Relaxed structures: Hf6FeGa2

One point defect at a time was put into Hf6FeGa2: Ga vacancy; Fe-on-Hf antisite (13-fold site); Ga-on-Hf antisite (13-fold site). The perfect cell has 27 atoms. Its lattice was held, and the atoms relaxed.

Hf6FeGa2 (P-62m), relaxed in PBEsol (GPAW):
{"group": "P-62m", "cell": {"a": 7.699, "c": 3.283}, "sites": [["Fe", "1a", 0, 0, 0], ["Ga", "2d", "1/3", "2/3", 0.5], ["Hf", "3f", 0, 0.3969, 0], ["Hf", "3g", 0, 0.7494, 0.5]]}

A neutral Ga vacancy in Hf6FeGa2 (P-62m), 27-atom cell, relaxed in PBEsol (GPAW):
{"group": "P-6", "cell": {"a": 7.699, "c": 9.849}, "sites": [["Fe", "1b", 0, 0, 0.5], ["Fe", "2g", 0, 0, 0.1654], ["Ga", "1e", "2/3", "1/3", 0], ["Ga", "2h", "1/3", "2/3", 0.351], ["Ga", "2i", "2/3", "1/3", 0.3129], ["Hf", "3j", 0.2545, 0.013, 0], ["Hf", "3k", 0.4055, 0.3866, 0.5], ["Hf", "6l", 0.0229, 0.6099, 0.1624], ["Hf", "6l", 0.2506, 0.0001, 0.3306]]}

A neutral Fe-on-Hf antisite (13-fold site) in Hf6FeGa2 (P-62m), 27-atom cell, spin-polarized, relaxed in PBEsol (GPAW):
{"group": "Amm2", "cell": {"a": 9.849, "b": 13.335, "c": 7.699}, "sites": [["Fe", "2a", 0, 0, 0.0099], ["Fe", "2a", 0, 0, 0.6143], ["Fe", "4c", 0.3304, 0, 0.9989], ["Ga", "4e", 0.5, 0.1675, 0.4991], ["Ga", "8f", 0.157, 0.1625, 0.5015], ["Hf", "2b", 0.5, 0, 0.2509], ["Hf", "4c", 0.1675, 0, 0.2534], ["Hf", "4c", 0.3346, 0, 0.6018], ["Hf", "4d", 0, 0.1955, 0.1933], ["Hf", "4e", 0.5, 0.1251, 0.8757], ["Hf", "8f", 0.164, 0.1233, 0.8703], ["Hf", "8f", 0.3279, 0.1996, 0.1984]]}

A neutral Ga-on-Hf antisite (13-fold site) in Hf6FeGa2 (P-62m), 27-atom cell, relaxed in PBEsol (GPAW):
{"group": "Amm2", "cell": {"a": 9.849, "b": 13.335, "c": 7.699}, "sites": [["Fe", "2a", 0, 0, 0.9974], ["Fe", "4c", 0.3312, 0, 0.0019], ["Ga", "2a", 0, 0, 0.6241], ["Ga", "4e", 0.5, 0.1683, 0.5004], ["Ga", "8f", 0.1631, 0.1671, 0.4991], ["Hf", "2b", 0.5, 0, 0.2534], ["Hf", "4c", 0.1632, 0, 0.2499], ["Hf", "4c", 0.3364, 0, 0.6002], ["Hf", "4d", 0, 0.1969, 0.1915], ["Hf", "4e", 0.5, 0.1246, 0.8762], ["Hf", "8f", 0.1678, 0.1253, 0.8731], ["Hf", "8f", 0.3276, 0.1982, 0.1991]]}
